Crystal record: Ti2NiSi6 (Immm)

This crystal was modelled from Co2NiSi6 (Immm; itself made from CoSi2 by substitution) by replacing Co by Ti.

Structure relaxed by PBE in a DFT program. Also run on that structure: r2SCAN. Relaxed separately: the machine-learned potential MACE-MPA-0.

Computing times, on virtual CPUs of a shared Intel Xeon (Granite Rapids) server
Method | k-points | One run
PBE | 8×8×8 | 1.8 min on 1 CPU
r2SCAN | 8×8×8 | 3.3 min on 1 CPU
MACE-MPA-0 | n/a | under 1 s on 1 CPU
One run is the wall time to compute the 9-atom cell from scratch, at fixed geometry with those k-points, plus any analysis of its bands, orbitals and charges, which differs between methods.

The cell's proportions changed by 48% as it relaxed. The density of states is a broadened average over interpolated bands, and can be 20% or more from the value at the Fermi level itself. The properties listed below are for a state with no moment on Ni.

The crystal is orthorhombic (Immm). Its primitive cell in extended XYZ format, in Å:
9
Lattice="3.4969 0 0 0 7.3551 0 1.7484 -3.6776 5.401" pbc="T T T"
Si 1.748 1.955 3.594
Si 1.748 -1.955 3.594
Si 1.748 1.618 0
Si 1.748 5.738 0
Si 3.497 5.632 1.807
Si 3.497 1.723 1.807
Ti 3.497 0 3.836
Ti 1.748 3.678 1.565
Ni 0 0 0

At 0 K, MACE-MPA-0 finds a vibration that is very soft or unstable.

Formation energy (eV/atom): PBE gives −0.281, MACE-MPA-0 gives −0.286
Volume per atom (Å³): PBE gives 15.43, MACE-MPA-0 gives 15.32
Bulk modulus (GPa): MACE-MPA-0 gives 125
Density of states at E_F (states/eV per atom): PBE gives 0.59, r2SCAN gives 0.52

It has no band gap in PBE, and the states at the Fermi level are mainly Ti d and Si p.